Relaxed structures: Ga3P2N

In Ga3P2N, a fraction x of the N atoms was replaced by As. Every composition used one cell of 12 atoms with 2 of these sites, and the atoms and the lattice relaxed.

Ga3AsP2 (Cc), relaxed in PBE (Quantum ESPRESSO):
{"group": "Cc", "cell": {"a": 6.835, "b": 11.842, "c": 6.834, "beta": 109.45}, "sites": [["As", "4a", 0.4583, 0.4157, 0.6246], ["Ga", "4a", 0.0743, 0.417, 0.4963], ["Ga", "4a", 0.0864, 0.255, 0.9972], ["Ga", "4a", 0.0894, 0.0887, 0.5067], ["P", "4a", 0.4581, 0.248, 0.1253], ["P", "4a", 0.4585, 0.083, 0.625]]}
